Relaxed structures: Y2Sc2GaN5

In Y2Sc2GaN5, one N atom in 15 (next to 3 Ga and 3 Y) was replaced by C, Si or P. All runs used one cell of 30 atoms, in which the atoms and the lattice relaxed.

Y2Sc2GaN5 (R3m), relaxed in r2SCAN:
{"group": "R3m", "cell": {"a": 3.278, "c": 39.505}, "sites": [["Ga", "3a", 0, 0, 0.403], ["N", "3a", 0, 0, 0.0996], ["N", "3a", 0, 0, 0.3018], ["N", "3a", 0, 0, 0.4969], ["N", "3a", 0, 0, 0.7074], ["N", "3a", 0, 0, 0.8952], ["Sc", "3a", 0, 0, 0.1956], ["Sc", "3a", 0, 0, 0.7972], ["Y", "3a", 0, 0, 0.005], ["Y", "3a", 0, 0, 0.5981]]}

C substituting for N (next to 3 Ga and 3 Y) in Y2Sc2GaN5 (R3m), 1 in 15, spin-polarized, relaxed in r2SCAN:
30
Lattice="-4.9421 -2.8533 0.0073 4.9465 -2.8608 -0.0036 1.6329 0.9428 13.1249" pbc="T T T"
N -3.298 -1.904 1.231
N -0.004 -1.906 1.228
N 3.294 -1.911 1.225
Y 0 -3.811 2.727
Y -1.651 -0.953 2.713
Y 1.646 -0.956 2.724
N -1.647 -2.856 4.116
N 1.649 -2.859 4.112
N -0.001 -0.001 4.113
Sc -3.299 -1.905 5.447
Sc -0.001 -1.901 5.444
Sc 3.3 -1.911 5.441
N 0.003 -3.816 6.671
N 1.643 -0.95 6.668
N -1.641 -0.948 6.671
Sc -1.648 -2.855 7.992
Sc 1.649 -2.861 7.988
Sc 0 0 8.036
N 0.005 -1.952 9.174
N -3.253 -1.878 9.172
N 3.258 -1.88 9.17
Ga -0.028 -3.753 10.43
Ga -1.735 -1.002 10.437
Ga 1.682 -1.008 10.426
C -0.022 -0.013 11.353
N -1.667 -2.868 11.541
N 1.63 -2.87 11.538
Y 3.262 -1.91 12.947
Y -3.301 -1.906 12.953
Y -0.019 -1.934 12.951

C substituting for N (next to 3 Ga and 3 Y) in Y2Sc2GaN5 (R3m), 1 in 15, spin-polarized, relaxed in PBEsol:
30
Lattice="-4.9168 -2.8387 0.0034 4.9187 -2.842 -0.0017 1.6322 0.9423 13.022" pbc="T T T"
N -3.281 -1.895 1.224
N -0.001 -1.895 1.222
N 3.277 -1.895 1.221
Y -0.001 -3.788 2.705
Y -1.641 -0.948 2.691
Y 1.638 -0.949 2.703
N -1.639 -2.839 4.086
N 1.64 -2.842 4.085
N -0.002 -0.001 4.086
Sc -3.281 -1.894 5.402
Sc -0.001 -1.89 5.4
Sc 3.281 -1.898 5.399
N 0.001 -3.793 6.617
N -1.634 -0.943 6.616
N 1.634 -0.945 6.615
Sc -1.639 -2.84 7.927
Sc 1.639 -2.841 7.925
Sc 0 0 7.969
N -3.239 -1.87 9.088
N 0.001 -1.938 9.087
N 3.241 -1.872 9.085
Ga -0.01 -3.737 10.35
Ga 1.678 -0.982 10.348
Ga -1.7 -0.981 10.35
C -0.01 -0.006 11.268
N -1.648 -2.846 11.45
N 1.63 -2.847 11.448
Y -3.276 -1.891 12.846
Y -0.009 -1.913 12.844
Y 3.257 -1.893 12.843

Si substituting for N (next to 3 Ga and 3 Y) in Y2Sc2GaN5 (R3m), 1 in 15, relaxed in r2SCAN:
30
Lattice="-4.9897 -2.8808 0.2096 4.9989 -2.8967 -0.1048 1.2471 0.72 13.4233" pbc="T T T"
Y -0.226 -0.13 0.038
Y 1.408 -3.017 0.066
Y -1.9 -3.05 0.17
N 3.14 -2.029 1.261
N -0.178 -2.044 1.365
N -3.531 -2.039 1.47
Y 1.524 -1.047 2.81
Y -0.136 -3.934 2.915
Y -1.802 -1.04 2.906
N 1.576 -2.95 4.292
N -0.097 -0.056 4.297
N -1.757 -2.938 4.397
Sc 3.278 -1.963 5.425
Sc -0.052 -1.957 5.53
Sc -3.385 -1.955 5.582
N -1.68 -0.97 6.938
N 1.664 -0.988 6.857
N -0.014 -3.843 6.961
Sc 1.702 -2.987 7.971
Sc 0.101 0.058 8.015
Sc -1.726 -2.81 8.076
N -3.286 -1.897 9.296
N 3.499 -2.018 9.589
N 0.011 -1.738 9.694
Ga 1.714 -1.676 10.693
Ga -0.585 -3.455 10.797
Si -0.731 -0.422 10.808
Ga -2.771 -1.6 11.068
N 2.71 -0.428 11.802
N 0.994 -3.216 11.907

Si substituting for N (next to 3 Ga and 3 Y) in Y2Sc2GaN5 (R3m), 1 in 15, relaxed in PBEsol:
30
Lattice="-4.9601 -2.8637 0.2052 4.9657 -2.8735 -0.1026 1.2456 0.7192 13.3279" pbc="T T T"
Y -0.22 -0.127 0.045
Y 1.4 -2.995 0.061
Y -1.888 -3.027 0.164
N 3.121 -2.011 1.256
N -0.176 -2.029 1.359
N -3.512 -2.027 1.464
Y 1.516 -1.038 2.793
Y -0.135 -3.905 2.896
Y -1.79 -1.034 2.886
N 1.564 -2.929 4.263
N -0.096 -0.056 4.267
N -1.748 -2.918 4.366
Sc 3.256 -1.948 5.387
Sc -3.365 -1.943 5.545
Sc -0.054 -1.944 5.49
N 1.653 -0.98 6.803
N -0.017 -3.816 6.905
N -1.671 -0.965 6.884
Sc 1.685 -2.959 7.914
Sc -1.714 -2.799 8.017
Sc 0.091 0.052 7.952
N -3.271 -1.889 9.231
N 3.476 -2.001 9.499
N 0.01 -1.726 9.602
Ga 1.718 -1.657 10.604
Ga -0.57 -3.42 10.707
Si -0.699 -0.403 10.734
Ga -2.746 -1.585 11.001
N 2.706 -0.426 11.737
N 0.989 -3.181 11.84

P substituting for N (next to 3 Ga and 3 Y) in Y2Sc2GaN5 (R3m), 1 in 15, relaxed in r2SCAN:
30
Lattice="-4.9434 -2.8541 0.1573 5.015 -2.9781 -0.0787 1.3341 0.7702 13.3618" pbc="T T T"
Y -0.136 -0.078 0.026
N 3.232 -2.051 1.255
N -0.089 -2.008 1.334
N -3.404 -1.965 1.404
Y -0.038 -3.933 2.933
Y -1.738 -1.003 2.923
Y 1.59 -1.045 2.854
N 1.66 -2.961 4.172
N -0.038 -0.022 4.181
N -1.662 -2.914 4.25
Sc 3.325 -2.008 5.531
Sc -0.005 -1.949 5.609
Sc -3.356 -1.938 5.68
N 1.66 -0.99 6.677
N 0.045 -3.9 6.756
N -1.637 -0.945 6.795
Sc 1.707 -2.973 8.075
Sc -1.65 -2.868 8.153
Sc -0.03 -0.017 8.271
N -3.248 -1.875 9.245
N 3.23 -1.811 9.18
N 0.119 -2.13 9.258
Ga -0.472 -3.748 10.639
Ga 1.534 -1.513 10.561
Ga -2.457 -1.418 10.897
P -0.477 -0.275 11.492
N 2.826 -0.324 11.726
N 1.204 -3.223 11.805
Y 2.837 -2.232 13.343
Y -0.442 -2.259 13.422

P substituting for N (next to 3 Ga and 3 Y) in Y2Sc2GaN5 (R3m), 1 in 15, relaxed in PBEsol:
30
Lattice="-4.9203 -2.8407 0.1217 4.9819 -2.9476 -0.0609 1.3969 0.8065 13.232" pbc="T T T"
Y -0.098 -0.056 0.017
N -0.063 -1.977 1.313
N 3.238 -2.014 1.252
N -3.36 -1.94 1.365
Y 1.602 -1.022 2.827
Y -0.022 -3.89 2.888
Y -1.708 -0.986 2.879
N 1.659 -2.928 4.135
N -0.025 -0.014 4.147
N -1.645 -2.887 4.196
Sc 3.317 -1.981 5.484
Sc 0.004 -1.925 5.545
Sc -3.33 -1.922 5.6
N 1.658 -0.98 6.62
N 0.042 -3.862 6.681
N -1.626 -0.939 6.72
Sc 1.696 -2.943 7.982
Sc -1.639 -2.848 8.042
Sc -0.034 -0.02 8.222
N -3.22 -1.859 9.141
N 3.202 -1.793 9.099
N 0.11 -2.119 9.16
Ga 1.608 -1.456 10.438
Ga -0.396 -3.668 10.499
Ga -2.352 -1.358 10.756
P -0.364 -0.21 11.316
N 1.296 -3.136 11.7
N -2.006 -3.098 11.761
Y 2.922 -2.148 13.204
Y -0.338 -2.184 13.265
